Orthorhombic Cd2WC2 from first principles

Cd2WC2 was built from Cd2MoC2 (Imm2; itself made from CrB4 by substitution) by replacing Mo by W.

We optimised the atoms and lattice with plane-wave PBEsol in Quantum ESPRESSO, keeping the symmetry. For comparison we relaxed it with the machine-learned potential MACE-MPA-0.

Computing times, on virtual CPUs of a shared server
Method | k-points | One run
PBEsol (Quantum ESPRESSO) | 14×14×14 | 3 min on 16 CPUs
MACE-MPA-0 | n/a | under 1 s on 1 CPU
One run is the wall time to compute the 5-atom cell from scratch, at fixed geometry with those k-points, plus any analysis of its bands, orbitals and charges, which differs between methods.

A machine-learned potential finds that this structure, once disturbed, distorts and gains at least 84 meV per atom. The density of states is a broadened average over interpolated bands, and can be 20% or more from the value at the Fermi level itself. The orbitals' densities at the program's own Fermi level add up to more than the PBEsol density of states. Two such values in three are over 10% too low, and some by half. The formation energy's elemental references include diamond-cubic C.

Method | Formation energy (eV/atom) | Volume per atom (Å³) | Bulk modulus (GPa) | Density of states at E_F (states/eV per atom)
PBEsol | 1.048 | 18.19 | n/a | 0.19
MACE-MPA-0 | 0.915 | 18.50 | 50 | n/a

It has no band gap in PBEsol, and the states at the Fermi level are mainly W d and C p.

At 0 K, MACE-MPA-0 finds it unstable, with imaginary vibration in a supercell of 40 atoms (down to 57i cm⁻¹). In PBEsol it is unstable against its elements.

data_Cd2WC2
_symmetry_space_group_name_H-M 'Imm2'
_symmetry_Int_Tables_number 44
_cell_length_a 3.051
_cell_length_b 8.276
_cell_length_c 7.205
_cell_angle_alpha 90
_cell_angle_beta 90
_cell_angle_gamma 90
loop_
_atom_site_label
_atom_site_fract_x
_atom_site_fract_y
_atom_site_fract_z
C1 0 0.3433 0.3555
W1 0 0 0.9273
Cd1 0 0.2913 0.6809